Relaxed structures: Al4P3Sb

In Al4P3Sb, one P atom in 12 (site 1 of 3) was replaced by C, S or Ge. All runs used one cell of 32 atoms, in which the atoms and the lattice relaxed.

Al4P3Sb (R3m), relaxed in PBEsol (VASP):
{"group": "R3m", "cell": {"a": 3.978, "c": 39.261}, "sites": [["Al", "3a", 0, 0, 0.2523], ["Al", "3a", 0, 0, 0.5069], ["Al", "3a", 0, 0, 0.7436], ["Al", "3a", 0, 0, 0.998], ["P", "3a", 0, 0, 0.0585], ["P", "3a", 0, 0, 0.3127], ["P", "3a", 0, 0, 0.567], ["Sb", "3a", 0, 0, 0.8111]]}

C substituting for P (site 1 of 3) in Al4P3Sb (R3m), 1 in 12, relaxed in PBEsol (VASP):
{"group": "R3m", "cell": {"a": 7.813, "c": 39.245}, "sites": [["Al", "3a", 0, 0, 0.2616], ["Al", "3a", 0, 0, 0.5089], ["Al", "3a", 0, 0, 0.7394], ["Al", "3a", 0, 0, 0.9961], ["Al", "9b", 0.045, 0.5225, 0.9946], ["Al", "9b", 0.167, 0.3339, 0.8427], ["Al", "9b", 0.1671, 0.3342, 0.0756], ["Al", "9b", 0.1681, 0.3363, 0.5874], ["C", "3a", 0, 0, 0.3124], ["P", "3a", 0, 0, 0.0574], ["P", "3a", 0, 0, 0.568], ["P", "9b", 0.0045, 0.5022, 0.0559], ["P", "9b", 0.0053, 0.5026, 0.3136], ["P", "9b", 0.1701, 0.3403, 0.9021], ["Sb", "3a", 0, 0, 0.8095], ["Sb", "9b", 0.0005, 0.5003, 0.8103]]}

S substituting for P (site 1 of 3) in Al4P3Sb (R3m), 1 in 12, spin-polarized, relaxed in PBEsol (VASP):
{"group": "R3m", "cell": {"a": 7.983, "c": 38.873}, "sites": [["Al", "3a", 0, 0, 0.2514], ["Al", "3a", 0, 0, 0.5064], ["Al", "3a", 0, 0, 0.7429], ["Al", "3a", 0, 0, 0.9982], ["Al", "9b", 0.001, 0.5005, 0.7435], ["Al", "9b", 0.0016, 0.5008, 0.2518], ["Al", "9b", 0.1671, 0.3342, 0.8401], ["Al", "9b", 0.172, 0.344, 0.3313], ["P", "3a", 0, 0, 0.0588], ["P", "3a", 0, 0, 0.5671], ["P", "9b", 0.0018, 0.5009, 0.0584], ["P", "9b", 0.167, 0.334, 0.9011], ["P", "9b", 0.1677, 0.3355, 0.6459], ["S", "3a", 0, 0, 0.313], ["Sb", "3a", 0, 0, 0.8115], ["Sb", "9b", 0.0001, 0.5001, 0.8114]]}

Ge substituting for P (site 1 of 3) in Al4P3Sb (R3m), 1 in 12, spin-polarized, relaxed in PBEsol (VASP):
{"group": "R3m", "cell": {"a": 7.941, "c": 39.689}, "sites": [["Al", "3a", 0, 0, 0.0027], ["Al", "3a", 0, 0, 0.2567], ["Al", "3a", 0, 0, 0.4918], ["Al", "3a", 0, 0, 0.7472], ["Al", "9b", 0.0005, 0.5002, 0.0023], ["Al", "9b", 0.001, 0.5005, 0.7467], ["Al", "9b", 0.0013, 0.5007, 0.2578], ["Al", "9b", 0.1676, 0.3351, 0.8252], ["Ge", "3a", 0, 0, 0.6868], ["P", "3a", 0, 0, 0.4325], ["P", "3a", 0, 0, 0.9421], ["P", "9b", 0.0033, 0.5016, 0.9416], ["P", "9b", 0.1673, 0.3346, 0.7665], ["P", "9b", 0.1674, 0.3347, 0.0203], ["Sb", "3a", 0, 0, 0.1897], ["Sb", "9b", 0.1669, 0.3337, 0.523]]}
